Relaxed structures: TaNbC2

The Nb and Ta atoms of TaNbC2 were arranged in different patterns on the sites that they share. All patterns used one cell of 12 atoms with 6 of these sites, and the atoms and the lattice relaxed.

TaNbC2 (P-6m2), P-6m2 order with 33% unlike pairs, relaxed in PBE:
{"group": "P-6m2", "cell": {"a": 3.721, "c": 13.232}, "sites": [["C", "1c", "1/3", "2/3", 0], ["C", "1f", "2/3", "1/3", 0.5], ["C", "2h", "1/3", "2/3", 0.3327], ["C", "2i", "2/3", "1/3", 0.1659], ["Nb", "1d", "1/3", "2/3", 0.5], ["Nb", "2i", "2/3", "1/3", 0.3333], ["Ta", "1e", "2/3", "1/3", 0], ["Ta", "2h", "1/3", "2/3", 0.1667]]}

TaNbC2 (P-6m2), P-6m2 order with 100% unlike pairs, relaxed in PBE:
{"group": "P-6m2", "cell": {"a": 3.721, "c": 4.41}, "sites": [["C", "1d", "1/3", "2/3", 0.5], ["C", "1e", "2/3", "1/3", 0], ["Nb", "1f", "2/3", "1/3", 0.5], ["Ta", "1c", "1/3", "2/3", 0]]}
